Relaxed structures: LiFeO2

Films of LiFeO2 with (001) faces were cut to different thicknesses. Each has the bulk's composition, and bare surfaces. The in-plane lattice was held at the bulk's, and all atoms relaxed.

LiFeO2 (I41/amd), spin-polarized, not the ground state, relaxed in PBE (VASP):
{"group": "I4_1/amd", "origin": 2, "cell": {"a": 4.041, "c": 8.362}, "sites": [["Fe", "4a", 0, 0.25, 0.875], ["Li", "4b", 0, 0.25, 0.375], ["O", "8e", 0, 0.25, 0.1141]]}

The (001) surface of LiFeO2 (I41/amd), 4.2 Å film, spin-polarized, not the ground state, relaxed in PBE (VASP):
8
Lattice="4.0408 0 0 0 4.0408 0 0 0 15.272" pbc="T T F"
O 2.02 0 6.481
Li 0 0 6.561
O 0 2.02 6.576
Fe 2.02 2.02 6.648
Fe 0 2.02 8.624
Li 2.02 0 8.711
O 2.02 2.02 8.696
O 0 0 8.791

The (001) surface of LiFeO2 (I41/amd), 6.3 Å film, spin-polarized, not the ground state, relaxed in PBE (VASP):
12
Lattice="4.0408 0 0 0 4.0408 0 0 0 17.3627" pbc="T T F"
Li 0 0 6.53
O 2.02 0 6.451
O 0 2.02 6.643
Fe 2.02 2.02 6.637
O 0 0 8.705
Li 2.02 0 8.681
Fe 0 2.02 8.681
O 2.02 2.02 8.658
Fe 0 0 10.725
O 0 2.02 10.719
Li 2.02 2.02 10.833
O 2.02 0 10.912

The (001) surface of LiFeO2 (I41/amd), 8.4 Å film, spin-polarized, not the ground state, relaxed in PBE (VASP):
16
Lattice="4.0408 0 0 0 4.0408 0 0 0 19.4535" pbc="T T F"
Li 0 0 6.498
O 2.02 0 6.461
Fe 2.02 2.02 6.642
O 0 2.02 6.66
Li 2.02 0 8.657
Fe 0 2.02 8.667
O 2.02 2.02 8.651
O 0 0 8.787
O 0 2.02 10.667
Fe 0 0 10.787
O 2.02 0 10.802
Li 2.02 2.02 10.797
O 0 0 12.793
Fe 2.02 0 12.812
Li 0 2.02 12.956
O 2.02 2.02 12.992
